Triclinic Na2Li3Fe5O10 from first principles

The starting structure is that of LiNiO2 (P-1), with Ni replaced by Fe, and the Li on one of its sites replaced by Na.

Method
VASP relaxed the atoms and the lattice in PBE+U, with PBE PAW potentials (Li_sv, O, Na_pv, Fe_pv), a 520 eV cutoff, Gaussian smearing of 0.05 eV, U = 5.3 eV on Fe d and 5×4×4 k-points along the computed cell's own vectors. r2SCAN was run once at that geometry, with no U, from the same starting spins. The spins are collinear and spin–orbit coupling is left out, so no moment has an orbital part. An atom's moment is the part within a sphere round it, so the atoms' moments needn't add up to the cell's. In a test, such moments on V to Ni lay typically 0.2 to 0.4 μB from measured ordered moments. In a test, a search of spin orders like the one below ended with antiparallel spins for three in four known antiferromagnets, and with parallel ones for seven in eight ferromagnets.

Computing times, on virtual CPUs of a shared server
Method | k-points | Work | Runs | Total CPU time
PBE+U (VASP) | 5×4×4 | 1 cell of 20 atoms, relaxed | 6 | 3.6 h
r2SCAN (VASP) | 5×4×4 | 1 cell of 20 atoms, fixed geometry | 1 | 86 min
A total includes any relaxation, mostly from another method's geometry, and further runs for band edges, spin states, other properties or references, whose cells and meshes can differ.

The PBE+U formation energy is against the pure elements, each relaxed by the same method but with no U on Fe. It includes the fitted corrections of Wang et al. (2021) that the Materials Project uses: −0.687 eV for each O and −2.256 eV for each Fe. In a test on known compounds, such values lay typically 0.05 eV per atom from measured enthalpies, and over 0.18 in one case of ten. It doesn't show whether the crystal is stable against other compounds.

Structure
The crystal is triclinic, P-1 (No. 2), with a = 5.240 Å, b = 6.202 Å, c = 6.877 Å, α = 105.0°, β = 97.2°, γ = 106.4°. These and the sites are of the conventional cell, and the computed one has 20 atoms.

Element | Site | Position | Spin moment in PBE+U (μB) | Spin moment in r2SCAN (μB)
Li | 1a | 0, 0, 0 | 0.00 | 0.00
Li | 2i | 0.1950, 0.3985, 0.4013 | 0.00 | 0.00
O | 2i | 0.0904, 0.4265, 0.7051 | 0.09 | 0.12
O | 2i | 0.9029, 0.0289, 0.3108 | 0.09 | 0.12
O | 2i | 0.2980, 0.3700, 0.0835 | −0.08 | −0.10
O | 2i | 0.2895, 0.8247, 0.1163 | 0.10 | 0.13
O | 2i | 0.4915, 0.2324, 0.5188 | 0.07 | 0.08
Na | 2i | 0.5988, 0.2007, 0.2015 | 0.00 | 0.00
Fe | 2i | 0.3981, 0.3014, 0.7985 | −4.27 | −4.08
Fe | 2i | 0.1984, 0.8987, 0.4009 | 4.28 | 4.10
Fe | 1c | 0, 1/2, 0 | 4.28 | 4.10

Results
Net spin moment of the 20-atom cell: PBE+U gives 5.00 μB, r2SCAN gives 5.00 μB
Formation energy: PBE+U gives −1.881 eV/atom
Volume: PBE+U gives 10.12 Å³ per atom

In PBE+U the state given has antiparallel spins that don't cancel, and a gap at the computed k-points. Its spins started with sizes of 5 μB on Fe. The crystal was first relaxed from a start with parallel spins, and two other patterns of signs were then tried at that geometry. The lower lay 6 meV per atom of Fe below the first state, so it was relaxed in its turn and is the one given. The first had parallel spins, with a net moment of 25.00 μB for this cell. So small a difference leaves the true order open. The relaxation kept the symmetry of the atoms and their starting spins. Any distortions of under 0.02 Å were then averaged out.